Relaxed structures: YNbO4

In YNbO4, every Y atom was replaced by Al, Sc or La. Each began in the structure of YNbO4, and the atoms and the lattice relaxed within its symmetry.

LaNbO4 (Pmn21), unstable to distortion according to a learned potential, relaxed in PBEsol (GPAW):
{"group": "Pmn2_1", "cell": {"a": 3.652, "b": 9.425, "c": 5.324}, "sites": [["La", "2a", 0, 0.3716, 0.3697], ["Nb", "2a", 0, 0.9391, 0.1208], ["O", "2a", 0, 0.0742, 0.8419], ["O", "2a", 0, 0.0881, 0.3908], ["O", "2a", 0, 0.5462, 0.6625], ["O", "2a", 0, 0.7473, 0.1143]]}

ScNbO4 (Pmn21), held on the lattice of YNbO4, relaxed in PBEsol (GPAW):
{"group": "Pmn2_1", "cell": {"a": 3.557, "b": 7.722, "c": 5.449}, "sites": [["Nb", "2a", 0, 0.9235, 0.1204], ["O", "2a", 0, 0.0834, 0.8341], ["O", "2a", 0, 0.1196, 0.3835], ["O", "2a", 0, 0.5709, 0.6675], ["O", "2a", 0, 0.688, 0.1315], ["Sc", "2a", 0, 0.4233, 0.363]]}
